Crystal record: Mg5CdIr4Ag2 (I4/mmm)

This crystal was modelled from Mg3Ir2Ag (P4/mmm) by replacing 16.7% of the Mg by Cd in an ordered pattern.

Method
Structure relaxed by r2SCAN in our DFT code. Relaxed separately: the hybrid HSE06 (our DFT code), PBEsol (our DFT code) and the machine-learned potential SevenNet-0.

Computing times, on virtual CPUs of a shared AMD EPYC server
Method | k-points | One run
r2SCAN (our DFT code) | 7×7×7 | 91 s on 1 CPU
PBEsol (our DFT code) | 7×7×7 | 52 s on 1 CPU
revTPSS (VASP) | 7×7×7 | not given
HSE06 (our DFT code) | 7×7×7 | 36 s on 16 CPUs
SevenNet-0 | n/a | under 1 s on 1 CPU
One run is the wall time to compute the 12-atom cell from scratch, at fixed geometry with those k-points, plus any analysis of its bands, orbitals and charges, which differs between methods.

HSE06 tends to make a metal's bands too wide and its moments too large, so a GGA is often nearer to measurement. The density of states is a broadened average over interpolated bands, and can be 20% or more from the value at the Fermi level itself.

Structure
data_Mg5CdIr4Ag2
_symmetry_space_group_name_H-M 'I4/mmm'
_symmetry_Int_Tables_number 139
_cell_length_a 4.538
_cell_length_b 4.538
_cell_length_c 18.642
_cell_angle_alpha 90
_cell_angle_beta 90
_cell_angle_gamma 90
loop_
_atom_site_label
_atom_site_fract_x
_atom_site_fract_y
_atom_site_fract_z
Cd1 0 0 0
Mg1 0 0 0.5
Mg2 0 0 0.1577
Mg3 0 0 0.3427
Ag1 0 0.5 0.25
Ir1 0 0.5 0.085

Properties
Formation energy (eV/atom): r2SCAN gives −0.211, HSE06 gives −0.253, PBEsol gives −0.151, SevenNet-0 gives −0.228
Volume per atom (Å³): r2SCAN gives 16.00, HSE06 gives 16.05, PBEsol gives 15.78, SevenNet-0 gives 16.63
Bulk modulus (GPa): PBEsol gives 122, SevenNet-0 gives 108
Density of states within 0.4 eV of E_F (states/eV per atom): r2SCAN gives 0.33, HSE06 gives 0.25, PBEsol gives 0.39

It has no band gap in r2SCAN. It has none in HSE06 either.

Stability
At 0 K, r2SCAN finds no imaginary vibration at the zone centre. Its r2SCAN energy of mixing from Mg3Ir2Ag and Cd3Ir2Ag in the P4/mmm structure is +20 meV/atom.